Relaxed structures: MgSc3Ni2

The amount of Ca in MgSc3Ni2 was varied, by putting it in place of one Mg atom in cells of 54 and 24 atoms. In each cell the atoms and the lattice relaxed.

MgSc3Ni2 (P4/mmm), relaxed in HISS:
{"group": "P4/mmm", "cell": {"a": 3.182, "c": 10.911}, "sites": [["Mg", "1d", 0.5, 0.5, 0.5], ["Ni", "2h", 0.5, 0.5, 0.1476], ["Sc", "1a", 0, 0, 0], ["Sc", "2g", 0, 0, 0.2811]]}

MgSc3Ni2 (P4/mmm), relaxed in HSE06:
{"group": "P4/mmm", "cell": {"a": 3.184, "c": 10.907}, "sites": [["Mg", "1d", 0.5, 0.5, 0.5], ["Ni", "2h", 0.5, 0.5, 0.1478], ["Sc", "1a", 0, 0, 0], ["Sc", "2g", 0, 0, 0.2818]]}

Ca substituting for Mg in MgSc3Ni2 (P4/mmm), 11.1% Ca, relaxed in r2SCAN:
{"group": "P4/mmm", "cell": {"a": 9.49, "c": 11.176}, "sites": [["Ca", "1b", 0, 0, 0.5], ["Mg", "4k", 0.3305, 0.3305, 0.5], ["Mg", "4m", 0, 0.3419, 0.5], ["Ni", "2g", 0, 0, 0.1556], ["Ni", "8r", 0.3354, 0.3354, 0.144], ["Ni", "8s", 0, 0.3361, 0.1403], ["Sc", "1c", 0.5, 0.5, 0], ["Sc", "2h", 0.5, 0.5, 0.2807], ["Sc", "4j", 0.1654, 0.1654, 0], ["Sc", "4n", 0.1673, 0.5, 0], ["Sc", "8r", 0.1694, 0.1694, 0.2733], ["Sc", "8t", 0.1663, 0.5, 0.2781]]}

Ca substituting for Mg in MgSc3Ni2 (P4/mmm), 11.1% Ca, relaxed in PBEsol:
{"group": "P4/mmm", "cell": {"a": 9.43, "c": 11.01}, "sites": [["Ca", "1b", 0, 0, 0.5], ["Mg", "4k", 0.3306, 0.3306, 0.5], ["Mg", "4m", 0, 0.3408, 0.5], ["Ni", "2g", 0, 0, 0.1528], ["Ni", "8r", 0.3355, 0.3355, 0.1453], ["Ni", "8s", 0, 0.336, 0.1412], ["Sc", "1c", 0.5, 0.5, 0], ["Sc", "2h", 0.5, 0.5, 0.2823], ["Sc", "4j", 0.1659, 0.1659, 0], ["Sc", "4n", 0.1675, 0.5, 0], ["Sc", "8r", 0.1691, 0.1691, 0.2745], ["Sc", "8t", 0.1662, 0.5, 0.2796]]}

Ca substituting for Mg in MgSc3Ni2 (P4/mmm), 11.1% Ca, relaxed in r2SCAN+rVV10:
{"group": "P4/mmm", "cell": {"a": 9.452, "c": 11.163}, "sites": [["Ca", "1b", 0, 0, 0.5], ["Mg", "4k", 0.3306, 0.3306, 0.5], ["Mg", "4m", 0, 0.3418, 0.5], ["Ni", "2g", 0, 0, 0.1543], ["Ni", "8r", 0.3354, 0.3354, 0.1434], ["Ni", "8s", 0, 0.336, 0.1399], ["Sc", "1c", 0.5, 0.5, 0], ["Sc", "2h", 0.5, 0.5, 0.2807], ["Sc", "4j", 0.1654, 0.1654, 0], ["Sc", "4n", 0.1673, 0.5, 0], ["Sc", "8r", 0.1694, 0.1694, 0.2733], ["Sc", "8t", 0.1663, 0.5, 0.278]]}

Ca substituting for Mg in MgSc3Ni2 (P4/mmm), 11.1% Ca, relaxed in HISS:
{"group": "P4/mmm", "cell": {"a": 9.474, "c": 11.323}, "sites": [["Ca", "1b", 0, 0, 0.5], ["Mg", "4k", 0.3308, 0.3308, 0.5], ["Mg", "4m", 0, 0.3432, 0.5], ["Ni", "2g", 0, 0, 0.169], ["Ni", "8r", 0.3348, 0.3348, 0.142], ["Ni", "8s", 0, 0.337, 0.1394], ["Sc", "1c", 0.5, 0.5, 0], ["Sc", "2h", 0.5, 0.5, 0.2763], ["Sc", "4j", 0.1637, 0.1637, 0], ["Sc", "4n", 0.1669, 0.5, 0], ["Sc", "8r", 0.1693, 0.1693, 0.2712], ["Sc", "8t", 0.1668, 0.5, 0.2749]]}

Ca substituting for Mg in MgSc3Ni2 (P4/mmm), 11.1% Ca, relaxed in HSE06:
{"group": "P4/mmm", "cell": {"a": 9.525, "c": 11.153}, "sites": [["Ca", "1b", 0, 0, 0.5], ["Mg", "4k", 0.3305, 0.3305, 0.5], ["Mg", "4m", 0, 0.3424, 0.5], ["Ni", "2g", 0, 0, 0.1708], ["Ni", "8r", 0.3351, 0.3351, 0.1447], ["Ni", "8s", 0, 0.3376, 0.141], ["Sc", "1c", 0.5, 0.5, 0], ["Sc", "2h", 0.5, 0.5, 0.2805], ["Sc", "4j", 0.1636, 0.1636, 0], ["Sc", "4n", 0.1671, 0.5, 0], ["Sc", "8r", 0.1693, 0.1693, 0.2741], ["Sc", "8t", 0.1667, 0.5, 0.2785]]}

Ca substituting for Mg in MgSc3Ni2 (P4/mmm), 25% Ca, relaxed in r2SCAN:
{"group": "I4/mmm", "cell": {"a": 6.346, "c": 22.716}, "sites": [["Ca", "2b", 0, 0, 0.5], ["Mg", "2a", 0, 0, 0], ["Mg", "4c", 0, 0.5, 0], ["Ni", "4e", 0, 0, 0.1818], ["Ni", "4e", 0, 0, 0.3254], ["Ni", "8g", 0, 0.5, 0.1815], ["Sc", "8f", 0.25, 0.25, 0.25], ["Sc", "16m", 0.2462, 0.2462, 0.1148]]}

Ca substituting for Mg in MgSc3Ni2 (P4/mmm), 25% Ca, relaxed in PBEsol:
{"group": "I4/mmm", "cell": {"a": 6.301, "c": 22.408}, "sites": [["Ca", "2b", 0, 0, 0.5], ["Mg", "2a", 0, 0, 0], ["Mg", "4c", 0, 0.5, 0], ["Ni", "4e", 0, 0, 0.1812], ["Ni", "4e", 0, 0, 0.3256], ["Ni", "8g", 0, 0.5, 0.1811], ["Sc", "8f", 0.25, 0.25, 0.25], ["Sc", "16m", 0.2465, 0.2465, 0.1141]]}

Ca substituting for Mg in MgSc3Ni2 (P4/mmm), 25% Ca, relaxed in r2SCAN+rVV10:
{"group": "I4/mmm", "cell": {"a": 6.324, "c": 22.645}, "sites": [["Ca", "2b", 0, 0, 0.5], ["Mg", "2a", 0, 0, 0], ["Mg", "4c", 0, 0.5, 0], ["Ni", "4e", 0, 0, 0.182], ["Ni", "4e", 0, 0, 0.3251], ["Ni", "8g", 0, 0.5, 0.1816], ["Sc", "8f", 0.25, 0.25, 0.25], ["Sc", "16m", 0.2462, 0.2462, 0.1145]]}

Ca substituting for Mg in MgSc3Ni2 (P4/mmm), 25% Ca, relaxed in HISS:
{"group": "I4/mmm", "cell": {"a": 6.359, "c": 22.796}, "sites": [["Ca", "2b", 0, 0, 0.5], ["Mg", "2a", 0, 0, 0], ["Mg", "4c", 0, 0.5, 0], ["Ni", "4e", 0, 0, 0.182], ["Ni", "4e", 0, 0, 0.3268], ["Ni", "8g", 0, 0.5, 0.1813], ["Sc", "8f", 0.25, 0.25, 0.25], ["Sc", "16m", 0.2464, 0.2464, 0.1153]]}

Ca substituting for Mg in MgSc3Ni2 (P4/mmm), 25% Ca, relaxed in HSE06:
{"group": "I4/mmm", "cell": {"a": 6.365, "c": 22.753}, "sites": [["Ca", "2b", 0, 0, 0.5], ["Mg", "2a", 0, 0, 0], ["Mg", "4c", 0, 0.5, 0], ["Ni", "4e", 0, 0, 0.1817], ["Ni", "4e", 0, 0, 0.3268], ["Ni", "8g", 0, 0.5, 0.181], ["Sc", "8f", 0.25, 0.25, 0.25], ["Sc", "16m", 0.2463, 0.2463, 0.1149]]}
